In2AsP (P4/mmm)

This crystal was derived from InP (Fm-3m) by making a 1 + 1 superlattice of P and As (001) planes.

We optimised the atoms and lattice with plane-wave r2SCAN in VASP, keeping the symmetry. We then ran the hybrid HSE06 (VASP) on the result. For comparison we relaxed it with PBEsol (VASP).

Computing times, on virtual CPUs of a shared Intel Xeon server
Method | k-points | One run
r2SCAN (VASP) | 9×9×6 | not given
r2SCAN (GPAW) | 9×9×6 | 98 s on 4 CPUs
PBEsol (VASP) | 9×9×6 | not given
rSCAN (GPAW) | 9×9×6 | 3 min on 2 CPUs
HSE06 (VASP) | 8×8×6 | not given
HSE12 (VASP) | 8×8×6 | not given
RPA@r2SCAN (VASP) | n/a | not given
One run is the wall time to compute the 4-atom cell from scratch, at fixed geometry with those k-points, plus any analysis of its bands, orbitals and charges, which differs between methods. HSE06 (VASP) takes its exact exchange from every second k-point along each axis. HSE12 (VASP) takes its exact exchange from every second k-point along each axis. The RPA's time for a cell covers about twenty starts of its program, on the primitive cell and several k-meshes, which count as one run.

The formation energy's elemental references include orthorhombic P. HSE06 tends to make a metal's bands too wide and its moments too large, so a GGA is often nearer to measurement. The density of states is a broadened average over interpolated bands, and can be 20% or more from the value at the Fermi level itself.

data_In2AsP
_symmetry_space_group_name_H-M 'P4/mmm'
_symmetry_Int_Tables_number 123
_cell_length_a 3.949
_cell_length_b 3.949
_cell_length_c 5.621
_cell_angle_alpha 90
_cell_angle_beta 90
_cell_angle_gamma 90
loop_
_atom_site_label
_atom_site_fract_x
_atom_site_fract_y
_atom_site_fract_z
As1 0.5 0.5 0
P1 0 0 0.5
In1 0 0 0
In2 0.5 0.5 0.5

Formation energy (eV/atom): r2SCAN gives −0.110, PBEsol gives −0.032
Volume per atom (Å³): r2SCAN gives 21.91, PBEsol gives 21.51
Bulk modulus (GPa): r2SCAN gives 77, PBEsol gives 77
Density of states within 0.4 eV of E_F (states/eV per atom): r2SCAN gives 0.49, HSE06 gives 0.40, PBEsol gives 0.51
Shear modulus (GPa): r2SCAN gives 38
Debye temperature from elasticity (K): r2SCAN gives 290

It has no band gap in r2SCAN, and the states at the Fermi level are mainly As p and P p. It has none in HSE06 or HSE12 either. The tight-binding model GFN1-xTB disagrees on the volume per atom, giving 19.58 Å³.

A sample of this composition has been made, with a cell that fits F-43m (quoted by Kekelidze et al., 2022).

At 0 K, PBEsol finds no imaginary vibration at the zone centre. The RPA's numerical error is about 5 meV per atom in a crystal with a clear gap and 15 in one without, or at times three times that, so it doesn't resolve smaller differences. In RPA@r2SCAN (VASP), at the r2SCAN geometry, this crystal's formation energy from the elements is −0.057 eV/atom.